Crystal record: Sc2YLuO6 (P3m1)

Sc2YLuO6 was derived from La2YLuO6 (P3m1; itself made from La2O3 by substitution) by replacing La by Sc.

VASP relaxed the cell in PBEsol, with PBE PAW potentials (O, Sc_sv, Y_sv, Lu_3), a 520 eV cutoff, Gaussian smearing of 0.02 eV. That geometry also served for r2SCAN+rVV10 (VASP). A copy was also relaxed with the machine-learned potential SevenNet-l3i5.

Computing times, on virtual CPUs of a shared server
Method | k-points | One run
PBEsol (VASP) | 8×8×2 | 2 min on 1 CPU
r2SCAN+rVV10 (VASP) | 8×8×2 | 6.7 min on 1 CPU
SevenNet-l3i5 | n/a | under 1 s on 1 CPU
One run is the wall time to compute the 10-atom cell from scratch, at fixed geometry with those k-points, plus any analysis of its bands, orbitals and charges, which differs between methods.

PBEsol (VASP): With the Lu_3 pseudopotential, Lu's bonds to O and F come out up to about 1% shorter than in all-electron runs with the same functional, and volumes up to 4% smaller.

data_Sc2YLuO6
_symmetry_space_group_name_H-M 'P3m1'
_symmetry_Int_Tables_number 156
_cell_length_a 3.483
_cell_length_b 3.483
_cell_length_c 11.253
_cell_angle_alpha 90
_cell_angle_beta 90
_cell_angle_gamma 120
loop_
_atom_site_label
_atom_site_fract_x
_atom_site_fract_y
_atom_site_fract_z
O1 0.3333 0.6667 0.1643
O2 0 0 0.3141
O3 0.6667 0.3333 0.9953
O4 0.3333 0.6667 0.6727
O5 0 0 0.8197
O6 0.6667 0.3333 0.5024
Y1 0.3333 0.6667 0.3842
Sc1 0 0 0.1284
Sc2 0 0 0.6359
Lu1 0.3333 0.6667 0.8828

Y has 7 O at 2.16 to 2.47 Å; Lu has 7 O at 2.13 to 2.38 Å; Sc has 7 O at 2.05 to 2.51 Å.

Property | Method and value
Band gap (eV) | PBEsol gives 3.63, r2SCAN+rVV10 gives 4.15
Formation energy (eV/atom) | PBEsol gives −3.615, SevenNet-l3i5 gives −3.473
Volume per atom (Å³) | PBEsol gives 11.82, SevenNet-l3i5 gives 12.33
Harmonic-mean electron mass (m_e) | PBEsol gives 0.985
Harmonic-mean hole mass (m_e) | PBEsol gives 0.84

In PBEsol the gap is indirect; the valence edge is mainly O p; the conduction edge is mainly Sc d.

At 0 K, SevenNet-l3i5 finds it unstable against strain.